Computed properties of WTaAs2 (P-3m1)

This crystal was modelled from WMoAs2 (P-3m1; itself made from MoN by substitution) by replacing Mo by Ta.

The geometry is from PBE (VASP, 500 eV cutoff) under symmetry constraints. Values from the machine-learned potential SevenNet-0 follow a separate relaxation.

Computing times, on virtual CPUs of a shared server
Method | k-points | One run
PBE (VASP) | 12×12×5 | not given
r2SCAN (GPAW) | 12×12×5 | 3.4 min on 2 CPUs
SevenNet-0 | n/a | under 1 s on 1 CPU
One run is the wall time to compute the 4-atom cell from scratch, at fixed geometry with those k-points, plus any analysis of its bands, orbitals and charges, which differs between methods.

A machine-learned potential finds that this structure, once disturbed, distorts and gains at least 100 meV per atom. The density of states is a broadened average over interpolated bands, and can be 20% or more from the value at the Fermi level itself. The Fermi velocity is from interpolated bands, which at times puts it 10 to 20% too low.

data_WTaAs2
_symmetry_space_group_name_H-M 'P-3m1'
_symmetry_Int_Tables_number 164
_cell_length_a 3.359
_cell_length_b 3.359
_cell_length_c 6.945
_cell_angle_alpha 90
_cell_angle_beta 90
_cell_angle_gamma 120
loop_
_atom_site_label
_atom_site_fract_x
_atom_site_fract_y
_atom_site_fract_z
As1 0.6667 0.3333 0.2551
Ta1 0 0 0
W1 0 0 0.5

At 0 K, SevenNet-0 finds it unstable, with imaginary vibration in a supercell of 16 atoms (down to 71i cm⁻¹).

Property | Method and value
Formation energy (eV/atom) | PBE gives −0.135, SevenNet-0 gives −0.242
Volume per atom (Å³) | PBE gives 16.96, SevenNet-0 gives 16.96
Bulk modulus (GPa) | SevenNet-0 gives 182
Density of states at E_F (states/eV per atom) | PBE gives 0.42
Mean Fermi velocity (10⁵ m/s) | PBE gives 5.0

It has no band gap in PBE, and the states at the Fermi level are mainly W d and Ta d.